Crystal record: ScGa4N5 (I-4m2)

This crystal was derived from ScAl4N5 (I-4m2; itself made from AlN by substitution) by replacing Al by Ga.

Method
r2SCAN: meta-GGA DFT (VASP), gave the structure
HSE06: hybrid DFT (VASP), at the r2SCAN geometry
PBEsol: plane-wave DFT (VASP), relaxed for itself

Computing times, on virtual CPUs of a shared AMD EPYC server
Method | k-points | One run
r2SCAN (VASP) | 8×8×8 | 3.1 min on 4 CPUs
PBEsol (VASP) | 8×8×8 | 5.3 min on 1 CPU
MS2 (VASP) | 8×8×8 | 8.5 min on 2 CPUs
MS0 (VASP) | 8×8×8 | 4.1 min on 4 CPUs
B3PW91 (VASP) | 4×4×4 | 14 min on 16 CPUs
HSE06 (VASP) | 4×4×4 | 15 min on 16 CPUs
One run is the wall time to compute the 10-atom cell from scratch, at fixed geometry with those k-points, plus any analysis of its bands, orbitals and charges, which differs between methods.

For the thermal conductivity, force constants were fitted to randomly displaced supercells, with k-meshes of their own, for the phonons' Boltzmann equation with three-phonon, four-phonon and isotope scattering. The crystal is perfect, ordered and at its 0 K volume, and conduction and scattering by electrons are left out. With r2SCAN or PBEsol, half of about 90 measured crystals came within a fifth and nine in ten within a factor of 2, not counting the softest and most anharmonic, for which no value is given. Where no program gave Born charges under r2SCAN, PBEsol's were used, which in eleven tests changed a value by up to 4%. A random alloy can conduct several times less than an ordered one, and tens of times less if its masses differ widely. A learned potential lacks long-range dipole forces, and is typically 10 to 25% from DFT.

Structure
Tetragonal, I-4m2 (No. 119), with a = 3.239 Å, c = 22.935 Å
N 4f (0, 1/2, 0.0564), 4f (1/2, 0, 0.1536), 2c (0, 1/2, 1/4)
Ga 4e (0, 0, 0.3949), 4e (0, 0, 0.2017)
Sc 2a (0, 0, 0)

Properties
Property | r2SCAN | HSE06 | PBEsol
Band gap (eV) | 2.18 | 3.02 | 1.78
Formation energy (eV/atom) | −0.869 | n/a | −0.799
Volume per atom (Å³) | 12.03 | n/a | 11.92
Mean lattice thermal conductivity at 300 K (W/(m K)) | 73.5 | n/a | 67.1

In r2SCAN the gap is indirect; the valence edge is mainly N p; the conduction edge is mainly N s and Ga s.

Stability
At 0 K, r2SCAN finds no imaginary vibration at the zone centre.